Relaxed structures: LaYO4

In LaYO4, a fraction x of the Y atoms was replaced by Sc. Every composition used one cell of 12 atoms with 2 of these sites, and the atoms and the lattice relaxed.

LaYO4 (Cm), relaxed in HSE06:
{"group": "Cm", "cell": {"a": 6.662, "b": 3.956, "c": 6.463, "beta": 98.06}, "sites": [["La", "2a", 0.4999, 0.5, 0.0004], ["O", "2a", 0.0521, 0, 0.3851], ["O", "2a", 0.1242, 0.5, 0.7846], ["O", "2a", 0.2817, 0.5, 0.6489], ["O", "2a", 0.3531, 0, 0.1057], ["Y", "2a", 0.3969, 0, 0.4604]]}

LaYO4 (Cm), relaxed in LC-ωPBE+SOC:
{"group": "Cm", "cell": {"a": 6.662, "b": 3.953, "c": 6.461, "beta": 98.06}, "sites": [["La", "2a", 0, 0, 0.0002], ["O", "2a", 0.0522, 0, 0.3851], ["O", "2a", 0.125, 0.5, 0.7849], ["O", "2a", 0.2801, 0.5, 0.6491], ["O", "2a", 0.353, 0, 0.1051], ["Y", "2a", 0.3974, 0, 0.4605]]}

La2YScO8 (Cm), relaxed in PBEsol:
{"group": "Cm", "cell": {"a": 13.366, "b": 3.893, "c": 6.583, "beta": 111.4}, "sites": [["La", "2a", 0.0047, 0, 0.005], ["La", "2a", 0.4969, 0, 0.498], ["O", "2a", 0.1043, 0, 0.7315], ["O", "2a", 0.1172, 0.5, 0.2322], ["O", "2a", 0.1776, 0.5, 0.4685], ["O", "2a", 0.18, 0, 0.9631], ["O", "2a", 0.3017, 0, 0.3414], ["O", "2a", 0.3046, 0.5, 0.872], ["O", "2a", 0.4413, 0.5, 0.2954], ["O", "2a", 0.4456, 0, 0.7994], ["Sc", "2a", 0.2741, 0.5, 0.1584], ["Y", "2a", 0.2669, 0, 0.6656]]}

La2YScO8 (Cm), relaxed in r2SCAN:
{"group": "Cm", "cell": {"a": 13.48, "b": 3.917, "c": 6.625, "beta": 111.13}, "sites": [["La", "2a", 0.0046, 0, 0.0047], ["La", "2a", 0.4966, 0, 0.4976], ["O", "2a", 0.1044, 0, 0.7306], ["O", "2a", 0.1183, 0.5, 0.2323], ["O", "2a", 0.1777, 0.5, 0.468], ["O", "2a", 0.1792, 0, 0.9608], ["O", "2a", 0.302, 0, 0.3415], ["O", "2a", 0.3047, 0.5, 0.8736], ["O", "2a", 0.4413, 0.5, 0.2954], ["O", "2a", 0.4452, 0, 0.7993], ["Sc", "2a", 0.2744, 0.5, 0.1599], ["Y", "2a", 0.2667, 0, 0.667]]}

La2YScO8 (Cm), relaxed in r2SCAN+D3(BJ):
{"group": "Cm", "cell": {"a": 13.436, "b": 3.907, "c": 6.604, "beta": 111.15}, "sites": [["La", "2a", 0.0046, 0, 0.0049], ["La", "2a", 0.4968, 0, 0.4977], ["O", "2a", 0.1043, 0, 0.7306], ["O", "2a", 0.118, 0.5, 0.2321], ["O", "2a", 0.178, 0.5, 0.4679], ["O", "2a", 0.1796, 0, 0.9612], ["O", "2a", 0.3018, 0, 0.3414], ["O", "2a", 0.3046, 0.5, 0.8733], ["O", "2a", 0.4412, 0.5, 0.2956], ["O", "2a", 0.4453, 0, 0.7994], ["Sc", "2a", 0.274, 0.5, 0.1598], ["Y", "2a", 0.2668, 0, 0.6668]]}

La2YScO8 (Cm), relaxed in LC-ωPBE+SOC:
{"group": "Cm", "cell": {"a": 13.478, "b": 3.888, "c": 6.626, "beta": 111.08}, "sites": [["La", "2a", 0.0044, 0, 0.005], ["La", "2a", 0.4962, 0, 0.4983], ["O", "2a", 0.1045, 0, 0.7317], ["O", "2a", 0.1194, 0.5, 0.2351], ["O", "2a", 0.176, 0.5, 0.4652], ["O", "2a", 0.1767, 0, 0.9548], ["O", "2a", 0.303, 0, 0.3427], ["O", "2a", 0.3056, 0.5, 0.8757], ["O", "2a", 0.4419, 0.5, 0.2949], ["O", "2a", 0.4452, 0, 0.7989], ["Sc", "2a", 0.2753, 0.5, 0.1607], ["Y", "2a", 0.2668, 0, 0.6677]]}

LaScO4 (Cm), relaxed in HSE06:
{"group": "Cm", "cell": {"a": 6.637, "b": 3.81, "c": 6.19, "beta": 97.72}, "sites": [["La", "2a", 0.4963, 0.5, 0.9992], ["O", "2a", 0.1488, 0.5, 0.8785], ["O", "2a", 0.2086, 0, 0.3589], ["O", "2a", 0.3802, 0, 0.2362], ["O", "2a", 0.4409, 0.5, 0.6015], ["Sc", "2a", 0.1174, 0.5, 0.5407]]}

LaScO4 (Cm), relaxed in r2SCAN+D3(BJ):
{"group": "Cm", "cell": {"a": 6.599, "b": 3.827, "c": 6.171, "beta": 97.83}, "sites": [["La", "2a", 0.0016, 0, 0.9992], ["O", "2a", 0.0585, 0, 0.401], ["O", "2a", 0.1198, 0.5, 0.7666], ["O", "2a", 0.2919, 0.5, 0.6358], ["O", "2a", 0.3519, 0, 0.1221], ["Sc", "2a", 0.384, 0, 0.4602]]}

LaScO4 (Cm), relaxed in LC-ωPBE+SOC:
{"group": "Cm", "cell": {"a": 6.641, "b": 3.799, "c": 6.188, "beta": 97.74}, "sites": [["La", "2a", 0.4963, 0.5, 0.9997], ["O", "2a", 0.1492, 0.5, 0.8788], ["O", "2a", 0.2096, 0, 0.3582], ["O", "2a", 0.3791, 0, 0.236], ["O", "2a", 0.4406, 0.5, 0.6014], ["Sc", "2a", 0.1174, 0.5, 0.5411]]}
